Relaxed structures: Ga6N3As2Sb

In Ga6N3As2Sb, one Ga atom in 18 (site 4 of 6) was replaced by Fe, Ge or Sn. All runs used one cell of 36 atoms, in which the atoms and the lattice relaxed.

Ga6N3As2Sb (Cm), relaxed in PBEsol:
{"group": "Cm", "cell": {"a": 12.041, "b": 3.584, "c": 10.471, "beta": 114.74}, "sites": [["As", "2a", 0.0025, 0.5, 0.3584], ["As", "2a", 0.491, 0, 0.8824], ["Ga", "2a", 0.186, 0.5, 0.315], ["Ga", "2a", 0.1951, 0.5, 0.8966], ["Ga", "2a", 0.313, 0, 0.1547], ["Ga", "2a", 0.3351, 0, 0.6119], ["Ga", "2a", 0.4763, 0.5, 0.4888], ["Ga", "2a", 0.4963, 0.5, 0.0441], ["N", "2a", 0.1706, 0, 0.207], ["N", "2a", 0.3239, 0.5, 0.5077], ["N", "2a", 0.3371, 0.5, 0.0714], ["Sb", "2a", 0.1731, 0, 0.712]]}

Fe substituting for Ga (site 4 of 6) in Ga6N3As2Sb (Cm), 1 in 18, spin-polarized, relaxed in PBEsol:
36
Lattice="-6.0165 -5.3036 0.0052 -6.0165 5.3036 0.0052 4.3839 0 -9.51" pbc="T T T"
Ga 1.59 -1.65 -8.53
Ga -4.378 0 -8.55
Ga 1.59 1.65 -8.53
As -2.041 -3.541 -8.375
As -2.041 3.541 -8.375
As -1.995 0 -8.258
Sb -4.953 -1.801 -6.793
Sb -4.953 1.801 -6.793
Sb 0.78 0 -6.685
Ga -7.317 -1.759 -5.805
Ga -7.317 1.759 -5.805
Fe -1.515 0 -5.68
N -1.646 -1.834 -4.819
N -7.684 0 -4.834
N -1.646 1.834 -4.819
Ga -3.558 -1.778 -4.682
Ga -9.618 0 -4.716
Ga -3.558 1.778 -4.682
As -4.461 -3.542 -3.411
As -4.474 0 -3.447
As -4.461 3.542 -3.411
Ga -0.834 -1.784 -3.014
Ga -6.874 0 -2.992
Ga -0.834 1.784 -3.014
N -7.158 -1.756 -1.951
N -1.144 0 -1.987
N -7.158 1.756 -1.951
Ga -9.105 -1.777 -1.465
Ga -3.093 0 -1.51
Ga -9.105 1.777 -1.465
N -3.747 -1.755 -0.676
N -9.755 0 -0.672
N -3.747 1.755 -0.676
Ga -5.791 -1.724 -0.393
Ga -11.786 0 -0.424
Ga -5.791 1.724 -0.393

Fe substituting for Ga (site 4 of 6) in Ga6N3As2Sb (Cm), 1 in 18, spin-polarized, relaxed in r2SCAN:
36
Lattice="-6.0243 -5.3599 -0.0091 -6.0243 5.3599 -0.0091 4.367 0 -9.5067" pbc="T T T"
Ga -4.414 0 -8.56
Ga 1.557 -1.716 -8.514
Ga 1.557 1.716 -8.514
As -2.081 -3.575 -8.412
As -2.034 0 -8.37
As -2.081 3.575 -8.412
Sb -4.963 -1.793 -6.794
Sb -4.963 1.793 -6.794
Sb 0.847 0 -6.72
Ga -7.339 -1.771 -5.838
Ga -7.339 1.771 -5.838
Fe -1.488 0 -5.677
N -7.708 0 -4.859
N -1.68 -1.882 -4.818
N -1.68 1.882 -4.818
Ga -3.59 -1.815 -4.661
Ga -9.642 0 -4.727
Ga -3.59 1.815 -4.661
As -4.478 -3.591 -3.413
As -4.464 0 -3.443
As -4.478 3.591 -3.413
Ga -0.848 -1.814 -3.021
Ga -6.877 0 -3.022
Ga -0.848 1.814 -3.021
N -7.174 -1.776 -1.985
N -1.155 0 -1.995
N -7.174 1.776 -1.985
Ga -9.122 -1.791 -1.487
Ga -3.096 0 -1.496
Ga -9.122 1.791 -1.487
N -3.744 -1.783 -0.677
N -9.771 0 -0.687
N -3.744 1.783 -0.677
Ga -5.802 -1.757 -0.419
Ga -11.814 0 -0.442
Ga -5.802 1.757 -0.419

Ge substituting for Ga (site 4 of 6) in Ga6N3As2Sb (Cm), 1 in 18, relaxed in PBEsol:
36
Lattice="-5.9665 -5.4144 -0.003 -5.9665 5.4144 -0.003 4.3342 0 -9.5764" pbc="T T T"
Ga 1.54 -1.754 -8.58
Ga -4.362 0 -8.611
As -1.966 0 -8.585
Ga 1.54 1.754 -8.58
As -2.03 -3.622 -8.451
As -2.03 3.622 -8.451
Sb -4.883 -1.8 -6.838
Sb 0.852 0 -6.795
Sb -4.883 1.8 -6.838
Ge -1.676 0 -5.915
Ga -7.227 -1.716 -5.804
Ga -7.227 1.716 -5.804
N -7.658 0 -4.852
N -1.641 -2.077 -4.792
N -1.641 2.077 -4.792
Ga -3.538 -1.869 -4.671
Ga -9.596 0 -4.704
Ga -3.538 1.869 -4.671
As -4.399 0 -3.489
As -4.448 -3.625 -3.402
As -4.448 3.625 -3.402
Ga -0.854 -1.863 -3.022
Ga -6.801 0 -3.008
Ga -0.854 1.863 -3.022
N -7.094 -1.788 -1.979
N -1.146 0 -2.015
N -7.094 1.788 -1.979
Ga -9.023 -1.794 -1.472
Ga -3.068 0 -1.504
Ga -9.023 1.794 -1.472
N -3.699 -1.816 -0.694
N -9.675 0 -0.68
N -3.699 1.816 -0.694
Ga -5.727 -1.827 -0.461
Ga -11.719 0 -0.451
Ga -5.727 1.827 -0.461

Ge substituting for Ga (site 4 of 6) in Ga6N3As2Sb (Cm), 1 in 18, relaxed in r2SCAN:
36
Lattice="-5.9781 -5.4561 -0.0143 -5.9781 5.4561 -0.0143 4.3246 0 -9.5559" pbc="T T T"
Ga 1.521 -1.783 -8.558
Ga -4.407 0 -8.591
As -2.013 0 -8.599
Ga 1.521 1.783 -8.558
As -2.062 -3.651 -8.468
As -2.062 3.651 -8.468
Sb -4.908 -1.813 -6.832
Sb 0.877 0 -6.791
Sb -4.908 1.813 -6.832
Ge -1.648 0 -5.952
Ga -7.251 -1.718 -5.806
Ga -7.251 1.718 -5.806
N -7.69 0 -4.858
N -1.661 -2.128 -4.786
N -1.661 2.128 -4.786
Ga -3.546 -1.875 -4.671
Ga -9.629 0 -4.692
Ga -3.546 1.875 -4.671
As -4.404 0 -3.488
As -4.458 -3.644 -3.407
As -4.458 3.644 -3.407
Ga -0.855 -1.891 -3.03
Ga -6.812 0 -3.017
Ga -0.855 1.891 -3.03
N -7.112 -1.796 -1.987
N -1.154 0 -2.02
N -7.112 1.796 -1.987
Ga -9.047 -1.806 -1.488
Ga -3.073 0 -1.507
Ga -9.047 1.806 -1.488
N -3.707 -1.831 -0.691
N -9.695 0 -0.689
N -3.707 1.831 -0.691
Ga -5.742 -1.842 -0.461
Ga -11.752 0 -0.471
Ga -5.742 1.842 -0.461

Sn substituting for Ga (site 4 of 6) in Ga6N3As2Sb (Cm), 1 in 18, relaxed in PBEsol:
36
Lattice="-5.9706 -5.4408 0.0038 -5.9706 5.4408 0.0038 4.3479 0 -9.6529" pbc="T T T"
Ga 1.575 -1.783 -8.681
Ga -4.374 0 -8.665
As -1.972 0 -8.741
Ga 1.575 1.783 -8.681
As -1.999 -3.632 -8.531
As -1.999 3.632 -8.531
Sb -4.88 -1.826 -6.889
Sb 0.981 0 -6.892
Sb -4.88 1.826 -6.889
Sn -1.688 0 -5.974
Ga -7.203 -1.703 -5.792
Ga -7.203 1.703 -5.792
N -1.664 -2.148 -4.782
N -7.645 0 -4.848
N -1.664 2.148 -4.782
Ga -3.568 -1.912 -4.682
Ga -9.584 0 -4.714
Ga -3.568 1.912 -4.682
As -4.4 0 -3.521
As -4.467 -3.665 -3.408
As -4.467 3.665 -3.408
Ga -0.871 -1.883 -3.025
Ga -6.793 0 -2.997
Ga -0.871 1.883 -3.025
N -7.103 -1.798 -1.984
N -1.157 0 -2.031
N -7.103 1.798 -1.984
Ga -9.031 -1.794 -1.473
Ga -3.075 0 -1.522
Ga -9.031 1.794 -1.473
N -3.697 -1.829 -0.71
N -9.69 0 -0.669
N -3.697 1.829 -0.71
Ga -5.725 -1.852 -0.478
Ga 0.199 0 -0.453
Ga -5.725 1.852 -0.478

Sn substituting for Ga (site 4 of 6) in Ga6N3As2Sb (Cm), 1 in 18, relaxed in r2SCAN:
36
Lattice="-5.9835 -5.4717 -0.0081 -5.9835 5.4717 -0.0081 4.338 0 -9.65" pbc="T T T"
As -2.021 0 -8.767
Ga 1.553 -1.806 -8.675
Ga -4.419 0 -8.671
Ga 1.553 1.806 -8.675
As -2.035 -3.653 -8.571
As -2.035 3.653 -8.571
Sb -4.906 -1.832 -6.896
Sb 1.003 0 -6.896
Sb -4.906 1.832 -6.896
Sn -1.664 0 -6
Ga -7.224 -1.707 -5.796
Ga -7.224 1.707 -5.796
N -7.676 0 -4.862
N -1.679 -2.178 -4.785
N -1.679 2.178 -4.785
Ga -3.575 -1.907 -4.693
Ga -9.619 0 -4.715
Ga -3.575 1.907 -4.693
As -4.409 0 -3.519
As -4.475 -3.672 -3.425
As -4.475 3.672 -3.425
Ga -0.87 -1.906 -3.036
Ga -6.81 0 -3.012
Ga -0.87 1.906 -3.036
N -7.125 -1.804 -2.001
N -1.165 0 -2.041
N -7.125 1.804 -2.001
Ga -9.059 -1.804 -1.496
Ga -3.08 0 -1.527
Ga -9.059 1.804 -1.496
N -3.708 -1.839 -0.707
N -9.713 0 -0.684
N -3.708 1.839 -0.707
Ga -5.745 -1.859 -0.482
Ga 0.189 0 -0.456
Ga -5.745 1.859 -0.482
